Relaxed structures: Y4Cu2ZnGa

In Y4Cu2ZnGa, every Cu atom was replaced by Ni, Pd, Ag or Au. Each began in the structure of Y4Cu2ZnGa, and the atoms and the lattice relaxed within its symmetry.

Y4Cu2ZnGa (R-3m), relaxed in PBEsol (our DFT code):
{"group": "R-3m", "cell": {"a": 4.922, "c": 24.17}, "sites": [["Cu", "6c", 0, 0, 0.2517], ["Ga", "3b", 0, 0, 0.5], ["Y", "6c", 0, 0, 0.1245], ["Y", "6c", 0, 0, 0.3745], ["Zn", "3a", 0, 0, 0]]}

Y4Cu2ZnGa (R-3m), relaxed in SOGGA (VASP):
{"group": "R-3m", "cell": {"a": 4.912, "c": 24.103}, "sites": [["Cu", "6c", 0, 0, 0.2512], ["Ga", "3b", 0, 0, 0.5], ["Y", "6c", 0, 0, 0.1245], ["Y", "6c", 0, 0, 0.3745], ["Zn", "3a", 0, 0, 0]]}

Y4Cu2ZnGa (R-3m), relaxed in r2SCAN+rVV10 (our DFT code):
{"group": "R-3m", "cell": {"a": 4.958, "c": 24.362}, "sites": [["Cu", "6c", 0, 0, 0.2526], ["Ga", "3b", 0, 0, 0.5], ["Y", "6c", 0, 0, 0.1245], ["Y", "6c", 0, 0, 0.3746], ["Zn", "3a", 0, 0, 0]]}

Y4Cu2ZnGa (R-3m), relaxed in HSE06 (our DFT code):
{"group": "R-3m", "cell": {"a": 5.012, "c": 24.651}, "sites": [["Cu", "6c", 0, 0, 0.2532], ["Ga", "3b", 0, 0, 0.5], ["Y", "6c", 0, 0, 0.1247], ["Y", "6c", 0, 0, 0.3748], ["Zn", "3a", 0, 0, 0]]}

Y4Cu2ZnGa (R-3m), relaxed in HSEsol (our DFT code):
{"group": "R-3m", "cell": {"a": 4.955, "c": 24.365}, "sites": [["Cu", "6c", 0, 0, 0.2529], ["Ga", "3b", 0, 0, 0.5], ["Y", "6c", 0, 0, 0.1246], ["Y", "6c", 0, 0, 0.3747], ["Zn", "3a", 0, 0, 0]]}

Y4Ni2ZnGa (R-3m), unstable to distortion according to a learned potential, relaxed in PBEsol (our DFT code):
{"group": "R-3m", "cell": {"a": 4.854, "c": 23.835}, "sites": [["Ga", "3b", 0, 0, 0.5], ["Ni", "6c", 0, 0, 0.2497], ["Y", "6c", 0, 0, 0.1243], ["Y", "6c", 0, 0, 0.3745], ["Zn", "3a", 0, 0, 0]]}

Y4Ni2ZnGa (R-3m), unstable to distortion according to a learned potential, relaxed in r2SCAN+rVV10 (our DFT code):
{"group": "R-3m", "cell": {"a": 4.888, "c": 24.006}, "sites": [["Ga", "3b", 0, 0, 0.5], ["Ni", "6c", 0, 0, 0.2501], ["Y", "6c", 0, 0, 0.1243], ["Y", "6c", 0, 0, 0.3745], ["Zn", "3a", 0, 0, 0]]}

Y4Ni2ZnGa (R-3m), unstable to distortion according to a learned potential, relaxed in HSE06 (our DFT code):
{"group": "R-3m", "cell": {"a": 4.923, "c": 24.194}, "sites": [["Ga", "3b", 0, 0, 0.5], ["Ni", "6c", 0, 0, 0.2504], ["Y", "6c", 0, 0, 0.1246], ["Y", "6c", 0, 0, 0.3749], ["Zn", "3a", 0, 0, 0]]}

Y4Ni2ZnGa (R-3m), unstable to distortion according to a learned potential, relaxed in HSEsol (our DFT code):
{"group": "R-3m", "cell": {"a": 4.868, "c": 23.912}, "sites": [["Ga", "3b", 0, 0, 0.5], ["Ni", "6c", 0, 0, 0.25], ["Y", "6c", 0, 0, 0.1245], ["Y", "6c", 0, 0, 0.3747], ["Zn", "3a", 0, 0, 0]]}

Y4Pd2ZnGa (R-3m), relaxed in PBEsol (our DFT code):
{"group": "R-3m", "cell": {"a": 4.945, "c": 24.279}, "sites": [["Ga", "3b", 0, 0, 0.5], ["Pd", "6c", 0, 0, 0.2503], ["Y", "6c", 0, 0, 0.1245], ["Y", "6c", 0, 0, 0.3747], ["Zn", "3a", 0, 0, 0]]}

Y4Pd2ZnGa (R-3m), relaxed in r2SCAN+rVV10 (our DFT code):
{"group": "R-3m", "cell": {"a": 4.975, "c": 24.456}, "sites": [["Ga", "3b", 0, 0, 0.5], ["Pd", "6c", 0, 0, 0.251], ["Y", "6c", 0, 0, 0.1247], ["Y", "6c", 0, 0, 0.3749], ["Zn", "3a", 0, 0, 0]]}

Y4Pd2ZnGa (R-3m), relaxed in HSE06 (our DFT code):
{"group": "R-3m", "cell": {"a": 5.013, "c": 24.653}, "sites": [["Ga", "3b", 0, 0, 0.5], ["Pd", "6c", 0, 0, 0.2512], ["Y", "6c", 0, 0, 0.125], ["Y", "6c", 0, 0, 0.3752], ["Zn", "3a", 0, 0, 0]]}

Y4Pd2ZnGa (R-3m), relaxed in HSEsol (our DFT code):
{"group": "R-3m", "cell": {"a": 4.96, "c": 24.372}, "sites": [["Ga", "3b", 0, 0, 0.5], ["Pd", "6c", 0, 0, 0.2507], ["Y", "6c", 0, 0, 0.1248], ["Y", "6c", 0, 0, 0.3751], ["Zn", "3a", 0, 0, 0]]}

Y4Ag2ZnGa (R-3m), relaxed in PBEsol (our DFT code):
{"group": "R-3m", "cell": {"a": 5.036, "c": 24.72}, "sites": [["Ag", "6c", 0, 0, 0.2516], ["Ga", "3b", 0, 0, 0.5], ["Y", "6c", 0, 0, 0.1249], ["Y", "6c", 0, 0, 0.3748], ["Zn", "3a", 0, 0, 0]]}

Y4Ag2ZnGa (R-3m), relaxed in r2SCAN+rVV10 (our DFT code):
{"group": "R-3m", "cell": {"a": 5.071, "c": 24.895}, "sites": [["Ag", "6c", 0, 0, 0.2523], ["Ga", "3b", 0, 0, 0.5], ["Y", "6c", 0, 0, 0.125], ["Y", "6c", 0, 0, 0.375], ["Zn", "3a", 0, 0, 0]]}

Y4Ag2ZnGa (R-3m), relaxed in HSE06 (our DFT code):
{"group": "R-3m", "cell": {"a": 5.118, "c": 25.144}, "sites": [["Ag", "6c", 0, 0, 0.2527], ["Ga", "3b", 0, 0, 0.5], ["Y", "6c", 0, 0, 0.1252], ["Y", "6c", 0, 0, 0.3752], ["Zn", "3a", 0, 0, 0]]}

Y4Ag2ZnGa (R-3m), relaxed in HSEsol (our DFT code):
{"group": "R-3m", "cell": {"a": 5.06, "c": 24.858}, "sites": [["Ag", "6c", 0, 0, 0.2524], ["Ga", "3b", 0, 0, 0.5], ["Y", "6c", 0, 0, 0.1251], ["Y", "6c", 0, 0, 0.3751], ["Zn", "3a", 0, 0, 0]]}

Y4Au2ZnGa (R-3m), relaxed in PBEsol (our DFT code):
{"group": "R-3m", "cell": {"a": 5.013, "c": 24.662}, "sites": [["Au", "6c", 0, 0, 0.253], ["Ga", "3b", 0, 0, 0.5], ["Y", "6c", 0, 0, 0.1251], ["Y", "6c", 0, 0, 0.3751], ["Zn", "3a", 0, 0, 0]]}

Y4Au2ZnGa (R-3m), relaxed in SOGGA (VASP):
{"group": "R-3m", "cell": {"a": 4.998, "c": 24.565}, "sites": [["Au", "6c", 0, 0, 0.2526], ["Ga", "3b", 0, 0, 0.5], ["Y", "6c", 0, 0, 0.125], ["Y", "6c", 0, 0, 0.3751], ["Zn", "3a", 0, 0, 0]]}

Y4Au2ZnGa (R-3m), relaxed in r2SCAN+rVV10 (our DFT code):
{"group": "R-3m", "cell": {"a": 5.04, "c": 24.85}, "sites": [["Au", "6c", 0, 0, 0.2545], ["Ga", "3b", 0, 0, 0.5], ["Y", "6c", 0, 0, 0.1252], ["Y", "6c", 0, 0, 0.3754], ["Zn", "3a", 0, 0, 0]]}

Y4Au2ZnGa (R-3m), relaxed in HSE06 (our DFT code):
{"group": "R-3m", "cell": {"a": 5.079, "c": 25.037}, "sites": [["Au", "6c", 0, 0, 0.2546], ["Ga", "3b", 0, 0, 0.5], ["Y", "6c", 0, 0, 0.1254], ["Y", "6c", 0, 0, 0.3756], ["Zn", "3a", 0, 0, 0]]}

Y4Au2ZnGa (R-3m), relaxed in HSEsol (our DFT code):
{"group": "R-3m", "cell": {"a": 5.027, "c": 24.762}, "sites": [["Au", "6c", 0, 0, 0.254], ["Ga", "3b", 0, 0, 0.5], ["Y", "6c", 0, 0, 0.1254], ["Y", "6c", 0, 0, 0.3755], ["Zn", "3a", 0, 0, 0]]}

Y4Pd2ZnGa (R-3m), held on the lattice of Y4Cu2ZnGa, relaxed in r2SCAN (our DFT code):
{"group": "R-3m", "cell": {"a": 4.979, "c": 24.474}, "sites": [["Ga", "3b", 0, 0, 0.5], ["Pd", "6c", 0, 0, 0.2511], ["Y", "6c", 0, 0, 0.1247], ["Y", "6c", 0, 0, 0.3749], ["Zn", "3a", 0, 0, 0]]}

Y4Pd2ZnGa (R-3m), held on the lattice of Y4Cu2ZnGa, relaxed in PBEsol (our DFT code):
{"group": "R-3m", "cell": {"a": 4.922, "c": 24.17}, "sites": [["Ga", "3b", 0, 0, 0.5], ["Pd", "6c", 0, 0, 0.2502], ["Y", "6c", 0, 0, 0.1245], ["Y", "6c", 0, 0, 0.3747], ["Zn", "3a", 0, 0, 0]]}

Y4Pd2ZnGa (R-3m), held on the lattice of Y4Cu2ZnGa, relaxed in r2SCAN+rVV10 (our DFT code):
{"group": "R-3m", "cell": {"a": 4.958, "c": 24.362}, "sites": [["Ga", "3b", 0, 0, 0.5], ["Pd", "6c", 0, 0, 0.2509], ["Y", "6c", 0, 0, 0.1246], ["Y", "6c", 0, 0, 0.3748], ["Zn", "3a", 0, 0, 0]]}

Y4Pd2ZnGa (R-3m), held on the lattice of Y4Cu2ZnGa, relaxed in HSE06 (our DFT code):
{"group": "R-3m", "cell": {"a": 5.012, "c": 24.651}, "sites": [["Ga", "3b", 0, 0, 0.5], ["Pd", "6c", 0, 0, 0.2512], ["Y", "6c", 0, 0, 0.125], ["Y", "6c", 0, 0, 0.3752], ["Zn", "3a", 0, 0, 0]]}

Y4Pd2ZnGa (R-3m), held on the lattice of Y4Cu2ZnGa, relaxed in HSEsol (our DFT code):
{"group": "R-3m", "cell": {"a": 4.955, "c": 24.365}, "sites": [["Ga", "3b", 0, 0, 0.5], ["Pd", "6c", 0, 0, 0.2507], ["Y", "6c", 0, 0, 0.1248], ["Y", "6c", 0, 0, 0.3751], ["Zn", "3a", 0, 0, 0]]}
